Relaxed structures: BaPbSn2O6

In BaPbSn2O6, every Sn atom was replaced by Ti, Zr or Hf. Each began in the structure of BaPbSn2O6, and the atoms and the lattice relaxed within its symmetry.

BaPbTi2O6 (Pmm2), relaxed in r2SCAN (VASP):
{"group": "Pmm2", "cell": {"a": 3.945, "b": 7.878, "c": 4.139}, "sites": [["Ba", "1a", 0, 0, 0.9497], ["O", "1c", 0.5, 0, 0.4718], ["O", "1d", 0.5, 0.5, 0.5022], ["O", "2g", 0, 0.2532, 0.4863], ["O", "2h", 0.5, 0.2512, 0.9925], ["Pb", "1b", 0, 0.5, 0.882], ["Ti", "2h", 0.5, 0.2521, 0.4282]]}

BaPbTi2O6 (Pmm2), held on the lattice of BaPbSn2O6, relaxed in r2SCAN (VASP):
{"group": "Pmm2", "cell": {"a": 4.122, "b": 8.226, "c": 4.121}, "sites": [["Ba", "1a", 0, 0, 0.9516], ["O", "1c", 0.5, 0, 0.4764], ["O", "1d", 0.5, 0.5, 0.5036], ["O", "2g", 0, 0.2532, 0.4898], ["O", "2h", 0.5, 0.2455, 0.0001], ["Pb", "1b", 0, 0.5, 0.8469], ["Ti", "2h", 0.5, 0.2499, 0.4306]]}

BaPbTi2O6 (Pmm2), held on the lattice of BaPbSn2O6, relaxed in PBEsol (VASP):
{"group": "Pmm2", "cell": {"a": 4.115, "b": 8.21, "c": 4.117}, "sites": [["Ba", "1a", 0, 0, 0.9495], ["O", "1c", 0.5, 0, 0.4785], ["O", "1d", 0.5, 0.5, 0.5037], ["O", "2g", 0, 0.2518, 0.4909], ["O", "2h", 0.5, 0.2437, 0.0011], ["Pb", "1b", 0, 0.5, 0.8428], ["Ti", "2h", 0.5, 0.2488, 0.4306]]}
